Relaxed structures: Ti2C

Biaxial strain was applied to Ti2C in the (001) plane. Positive strain is tensile. The atoms and the rest of the lattice relaxed, so that the only stress is the imposed one.

Ti2C (Fd-3m), -1% biaxial strain in the (001) plane, relaxed in PBE (Quantum ESPRESSO):
{"group": "I4_1/amd", "origin": 2, "cell": {"a": 6.046, "c": 8.729}, "sites": [["C", "8d", 0, 0, 0.5], ["Ti", "16h", 0, 0.0096, 0.258]]}

Ti2C (Fd-3m), -2% biaxial strain in the (001) plane, relaxed in PBE (Quantum ESPRESSO):
{"group": "I4_1/amd", "origin": 2, "cell": {"a": 5.985, "c": 8.823}, "sites": [["C", "8d", 0, 0, 0.5], ["Ti", "16h", 0, 0.0067, 0.2598]]}

Ti2C (Fd-3m), -3% biaxial strain in the (001) plane, relaxed in PBE (Quantum ESPRESSO):
{"group": "I4_1/amd", "origin": 2, "cell": {"a": 5.923, "c": 8.915}, "sites": [["C", "8d", 0, 0, 0.5], ["Ti", "16h", 0, 0.0038, 0.2614]]}

Ti2C (Fd-3m), -3% biaxial strain in the (001) plane, other dimensions held, relaxed in PBE (Quantum ESPRESSO):
{"group": "I4_1/amd", "origin": 2, "cell": {"a": 5.923, "c": 8.636}, "sites": [["C", "8d", 0, 0, 0.5], ["Ti", "16h", 0, 0.0051, 0.2576]]}
